Relaxed structures: Sr2Au4Ga3Al

In Sr2Au4Ga3Al, one Au atom in 12 (site 3 of 3) was replaced by Pd, Ag or In. All runs used one cell of 30 atoms, in which the atoms and the lattice relaxed.

Sr2Au4Ga3Al (C222), relaxed in r2SCAN:
{"group": "C222", "cell": {"a": 6.293, "b": 6.328, "c": 10.687}, "sites": [["Al", "2d", 0, 0, 0.5], ["Au", "2a", 0, 0, 0], ["Au", "2b", 0, 0.5, 0], ["Au", "4k", 0.25, 0.25, 0.6284], ["Ga", "2c", 0, 0.5, 0.5], ["Ga", "4k", 0.25, 0.25, 0.8716], ["Sr", "4k", 0.25, 0.25, 0.2477]]}

Sr2Au4Ga3Al (C222), relaxed in PBEsol:
{"group": "C222", "cell": {"a": 6.239, "b": 6.274, "c": 10.639}, "sites": [["Al", "2d", 0, 0, 0.5], ["Au", "2a", 0, 0, 0], ["Au", "2b", 0, 0.5, 0], ["Au", "4k", 0.25, 0.25, 0.6294], ["Ga", "2c", 0, 0.5, 0.5], ["Ga", "4k", 0.25, 0.25, 0.8708], ["Sr", "4k", 0.25, 0.25, 0.2479]]}

Sr2Au4Ga3Al (C222), relaxed in HSE06:
{"group": "C222", "cell": {"a": 6.31, "b": 6.345, "c": 10.754}, "sites": [["Al", "2d", 0, 0, 0.5], ["Au", "2a", 0, 0, 0], ["Au", "2b", 0, 0.5, 0], ["Au", "4k", 0.25, 0.25, 0.6287], ["Ga", "2c", 0, 0.5, 0.5], ["Ga", "4k", 0.25, 0.25, 0.8719], ["Sr", "4k", 0.25, 0.25, 0.2485]]}

Pd substituting for Au (site 3 of 3) in Sr2Au4Ga3Al (C222), 1 in 12, relaxed in r2SCAN:
30
Lattice="4.4489 4.4458 0 4.4719 -8.9146 0 0 0 -10.6723" pbc="T T T"
Ga 6.693 -4.465 -9.319
Ga 2.237 -0.013 -9.291
Ga 6.676 -0.002 -9.291
Sr 4.468 -6.688 -8.038
Sr 4.472 -2.246 -8.004
Sr 4.441 2.231 -8.004
Au 6.693 -4.465 -6.717
Au 2.225 0.006 -6.698
Au 6.688 -0.021 -6.698
Al 4.463 -8.842 -5.313
Ga 6.62 -6.683 -5.295
Al 4.473 -4.534 -5.313
Ga 2.232 -2.231 -5.338
Ga 6.765 -2.247 -5.295
Al 4.457 -0.008 -5.337
Pd 4.468 -6.688 -3.96
Au 4.479 -2.257 -3.994
Au 4.434 2.241 -3.994
Sr 2.233 -0.007 -2.656
Sr 6.68 -0.008 -2.656
Sr 6.693 -4.465 -2.638
Ga 4.468 -6.688 -1.439
Ga 4.461 -2.236 -1.377
Ga 4.452 2.221 -1.377
Au 4.483 -8.902 -0.008
Au 4.453 -4.474 -0.008
Au 2.232 -2.231 -0.001
Au 6.699 -2.227 -0.005
Au 4.457 -0.008 0
Au 2.214 2.212 -0.005

Pd substituting for Au (site 3 of 3) in Sr2Au4Ga3Al (C222), 1 in 12, relaxed in PBEsol:
30
Lattice="4.4064 4.4035 0 4.4449 -8.8456 0 0 0 -10.6187" pbc="T T T"
Au 4.419 -0.013 -10.617
Ga 6.642 -4.436 -9.258
Ga 2.214 -0.012 -9.239
Ga 6.625 -0.014 -9.239
Sr 4.439 -6.637 -7.986
Sr 4.437 -2.232 -7.968
Sr 4.402 2.206 -7.968
Au 6.642 -4.436 -6.688
Au 2.208 0.002 -6.676
Au 6.63 -0.027 -6.676
Al 4.439 -8.785 -5.285
Ga 6.586 -6.637 -5.268
Al 4.438 -4.49 -5.285
Ga 2.216 -2.215 -5.311
Ga 6.698 -2.234 -5.268
Al 4.419 -0.013 -5.308
Au 4.439 -2.238 -3.954
Au 4.4 2.213 -3.954
Pd 4.439 -6.637 -3.949
Sr 6.642 -4.436 -2.633
Sr 2.213 -0.008 -2.641
Sr 6.626 -0.018 -2.641
Ga 4.439 -6.637 -1.453
Ga 4.43 -2.227 -1.372
Ga 4.408 2.201 -1.372
Au 4.451 -8.825 -0.009
Au 6.63 -6.651 -0.007
Au 4.426 -4.45 -0.009
Au 2.216 -2.215 0
Au 6.654 -2.221 -0.007

Pd substituting for Au (site 3 of 3) in Sr2Au4Ga3Al (C222), 1 in 12, relaxed in HSE06:
30
Lattice="4.4581 4.4547 0 4.4934 -8.9447 0 0 0 -10.7339" pbc="T T T"
Ga 6.717 -4.484 -9.385
Ga 2.248 -0.02 -9.34
Ga 6.691 -0.004 -9.34
Sr 4.488 -6.711 -8.083
Sr 4.488 -2.258 -8.037
Sr 4.452 2.234 -8.037
Au 6.717 -4.484 -6.768
Au 2.254 -4.486 -6.733
Au 2.228 0.008 -6.733
Ga 2.241 -2.239 -5.37
Al 4.47 -0.012 -5.368
Al 4.478 -8.859 -5.34
Ga 6.64 -6.701 -5.325
Al 4.497 -4.564 -5.34
Ga 6.794 -2.267 -5.325
Pd 4.488 -6.711 -3.97
Au 4.498 -2.272 -4.022
Au 4.442 2.249 -4.022
Sr 6.717 -4.484 -2.656
Sr 2.24 -0.008 -2.685
Sr 6.7 -0.015 -2.685
Ga 4.488 -6.711 -1.435
Ga 4.472 -2.242 -1.389
Ga 4.468 2.219 -1.389
Au 4.464 -4.484 -0.008
Au 2.241 -2.239 -0.001
Au 6.713 -2.233 -0.005
Au 0.018 0.005 -0.008
Au 4.47 -0.012 0
Au 2.226 2.209 -0.005

Ag substituting for Au (site 3 of 3) in Sr2Au4Ga3Al (C222), 1 in 12, relaxed in r2SCAN:
30
Lattice="4.4426 4.4461 0 4.4985 -8.9481 0 0 0 -10.7001" pbc="T T T"
Au 4.401 -4.397 -10.697
Au 6.617 -2.181 -10.695
Au 0.078 -0.086 -10.697
Au 2.305 2.143 -10.695
Ga 6.71 -4.493 -9.458
Ga 2.273 -0.053 -9.268
Ga 6.649 0.016 -9.268
Sr 4.489 -6.716 -8.126
Sr 4.471 -2.248 -8.015
Sr 4.451 2.211 -8.015
Au 6.71 -4.493 -6.86
Au 2.28 -4.508 -6.67
Au 2.2 0.024 -6.67
Ga 6.651 -6.656 -5.355
Al 4.553 -4.523 -5.373
Al 8.868 -4.462 -5.373
Ga 6.77 -2.329 -5.355
Ga 2.24 -2.242 -5.35
Al 4.461 -0.019 -5.349
Au 4.511 -2.284 -4.03
Au 4.412 2.246 -4.03
Ag 4.489 -6.716 -3.842
Sr 2.251 -4.47 -2.687
Sr 2.229 -0.013 -2.687
Sr 6.71 -4.493 -2.563
Ga 4.427 -2.205 -1.434
Ga 4.495 2.168 -1.434
Ga 4.489 -6.716 -1.208
Au 2.24 -2.242 -0.001
Au 4.461 -0.019 0

Ag substituting for Au (site 3 of 3) in Sr2Au4Ga3Al (C222), 1 in 12, relaxed in PBEsol:
30
Lattice="4.4046 4.4074 0 4.4513 -8.8614 0 0 0 -10.6713" pbc="T T T"
Au 4.416 -4.408 -10.667
Au 6.609 -2.214 -10.665
Au 0.02 -0.031 -10.667
Au 2.232 2.183 -10.665
Ga 6.646 -4.446 -9.322
Ga 2.22 -0.019 -9.279
Ga 6.62 -0.012 -9.279
Sr 4.443 -6.65 -8.047
Sr 4.425 -2.221 -8.021
Sr 4.415 2.19 -8.021
Au 6.646 -4.446 -6.752
Au 2.229 -4.436 -6.711
Au 2.207 -0.002 -6.711
Al 8.842 -4.457 -5.353
Al 4.45 -4.436 -5.353
Ga 6.629 -6.646 -5.338
Ga 2.218 -2.219 -5.336
Ga 6.663 -2.247 -5.338
Al 4.42 -0.016 -5.336
Au 4.443 -2.236 -3.969
Au 4.398 2.205 -3.969
Ag 4.443 -6.65 -3.902
Sr 2.223 -4.424 -2.651
Sr 2.213 -0.014 -2.651
Sr 6.646 -4.446 -2.619
Ga 4.416 -2.213 -1.401
Ga 4.424 2.182 -1.401
Ga 4.443 -6.65 -1.313
Au 2.218 -2.219 -0.003
Au 4.42 -0.016 -0.003

Ag substituting for Au (site 3 of 3) in Sr2Au4Ga3Al (C222), 1 in 12, relaxed in HSE06:
30
Lattice="4.4534 4.4563 0 4.5408 -8.9998 0 0 0 -10.73" pbc="T T T"
Au 4.379 -4.377 -10.727
Au 2.256 -2.257 -10.727
Au 6.602 -2.152 -10.726
Au 0.132 -0.138 -10.727
Au 4.483 -0.029 -10.727
Au 2.363 2.094 -10.726
Ga 6.753 -4.529 -9.585
Ga 2.312 -0.087 -9.252
Ga 6.654 0.029 -9.252
Sr 4.526 -6.757 -8.181
Sr 4.503 -2.273 -8.005
Sr 4.462 2.215 -8.005
Au 6.753 -4.529 -6.981
Au 2.328 -4.562 -6.641
Au 2.184 0.047 -6.641
Ga 6.655 -6.647 -5.375
Al 4.64 -4.597 -5.394
Al 8.866 -4.461 -5.394
Ga 6.85 -2.411 -5.375
Ga 2.256 -2.257 -5.364
Al 4.483 -0.029 -5.363
Au 4.564 -2.33 -4.078
Au 4.401 2.272 -4.078
Ag 4.526 -6.757 -3.768
Sr 2.275 -4.5 -2.729
Sr 2.236 -0.015 -2.729
Sr 6.753 -4.529 -2.53
Ga 4.424 -2.197 -1.473
Ga 4.541 2.139 -1.473
Ga 4.526 -6.757 -1.108

In substituting for Au (site 3 of 3) in Sr2Au4Ga3Al (C222), 1 in 12, relaxed in r2SCAN:
30
Lattice="4.5044 4.5206 0 4.5008 -9.0375 0 0 0 -10.6118" pbc="T T T"
Au 4.466 -4.431 -10.6
Au 6.672 -2.22 -10.594
Au 2.334 2.222 -10.594
Au 4.541 4.433 -10.6
Ga 6.754 -4.518 -9.325
Ga 2.269 -0.019 -9.247
Ga 6.738 0.021 -9.247
Sr 4.501 -6.778 -8.014
Sr 4.493 -2.238 -7.993
Sr 4.513 2.24 -7.993
Au 6.754 -4.518 -6.733
Au 2.254 -4.513 -6.65
Au 2.248 -0.005 -6.65
Al 4.53 -4.41 -5.368
Ga 6.691 -2.279 -5.367
Ga 2.315 2.281 -5.367
Al 4.476 4.413 -5.368
Ga 2.251 -2.259 -5.311
Al 4.503 0.001 -5.314
Au 4.503 -2.24 -3.951
Au 4.504 2.243 -3.951
In 4.501 -6.778 -3.847
Sr 6.754 -4.518 -2.568
Sr 2.267 -0.027 -2.637
Sr 6.739 0.03 -2.637
Ga 4.472 -2.221 -1.381
Ga 4.534 2.224 -1.381
Ga 4.501 -6.778 -1.1
Au 2.251 -2.259 0
Au 4.503 0.001 -0.001

In substituting for Au (site 3 of 3) in Sr2Au4Ga3Al (C222), 1 in 12, relaxed in PBEsol:
30
Lattice="4.4667 4.4818 0 4.4608 -8.9577 0 0 0 -10.566" pbc="T T T"
Au 4.408 -4.373 -10.554
Au 0.055 -0.105 -10.554
Au 6.596 -2.181 -10.549
Au 2.333 2.184 -10.549
Ga 6.695 -4.477 -9.304
Ga 2.259 -0.027 -9.184
Ga 6.671 0.031 -9.184
Sr 4.462 -6.718 -7.991
Sr 4.457 -2.221 -7.946
Sr 4.473 2.225 -7.946
Au 6.695 -4.477 -6.736
Au 2.239 -4.48 -6.621
Au 2.224 0.002 -6.621
Al 4.501 -4.396 -5.345
Ga 6.657 -2.268 -5.343
Ga 2.231 -2.239 -5.287
Al 4.465 0.002 -5.292
Ga 2.272 2.272 -5.343
Al 4.429 4.4 -5.345
Au 4.474 -2.228 -3.94
Au 4.456 2.232 -3.94
In 4.462 -6.718 -3.792
Sr 2.248 -0.028 -2.636
Sr 6.681 0.032 -2.636
Sr 6.695 -4.477 -2.544
Ga 4.425 -2.192 -1.399
Ga 4.505 2.196 -1.399
Ga 4.462 -6.718 -1.075
Au 2.231 -2.239 0
Au 4.465 0.002 -0.001

In substituting for Au (site 3 of 3) in Sr2Au4Ga3Al (C222), 1 in 12, relaxed in HSE06:
30
Lattice="4.5255 4.5392 0 4.5252 -9.0782 0 0 0 -10.6422" pbc="T T T"
Au 4.473 -4.437 -10.632
Au 2.263 -2.27 -10.641
Au 6.69 -2.215 -10.628
Au 0.053 -0.102 -10.632
Au 2.361 2.216 -10.628
Ga 6.788 -4.539 -9.385
Ga 2.289 -0.028 -9.271
Ga 6.762 0.028 -9.271
Sr 4.525 -6.809 -8.031
Sr 4.516 -2.251 -7.999
Sr 4.535 2.252 -7.999
Au 6.788 -4.539 -6.773
Au 2.27 -4.54 -6.663
Au 2.255 0.001 -6.663
Al 4.563 -4.445 -5.383
Ga 6.734 -2.301 -5.381
Ga 2.316 2.302 -5.381
Al 4.488 4.445 -5.383
Ga 2.263 -2.27 -5.327
Al 4.525 0 -5.33
Au 4.53 -2.257 -3.969
Au 4.52 2.257 -3.969
In 4.525 -6.809 -3.836
Sr 2.279 -0.027 -2.662
Sr 6.772 0.028 -2.662
Sr 6.788 -4.539 -2.575
Ga 4.485 -2.223 -1.389
Ga 4.566 2.223 -1.389
Ga 4.525 -6.809 -1.068
Au 4.525 0 0
